Relaxed structures: GeSSe

Sheets with different numbers of (0001) layers were taken from layered GeSSe, stacked as in the bulk. Each sheet stands free in vacuum, and its atoms and in-plane lattice relaxed.

A sheet of GeSSe (P3m1), 2 layers, relaxed in PBE+D3(BJ) (GPAW):
6
Lattice="3.4949 0 0 -1.7474 3.0267 0 0 0 21.7393" pbc="T T F"
Se 0 0 6.465
Ge 1.747 1.009 8.006
S 0 2.018 9.39
Se 0 0 12.34
Ge 1.747 1.009 13.888
S 0 2.018 15.271

A sheet of GeSSe (P3m1), 3 layers, relaxed in PBE+D3(BJ) (GPAW):
9
Lattice="3.4981 0 0 -1.749 3.0294 0 0 0 27.57" pbc="T T F"
Se 0 0 6.437
Ge 1.749 1.01 7.97
S 0 2.02 9.354
Se 0 0 12.322
Ge 1.749 1.01 13.859
S 0 2.02 15.245
Se 0 0 18.21
Ge 1.749 1.01 19.749
S 0 2.02 21.132
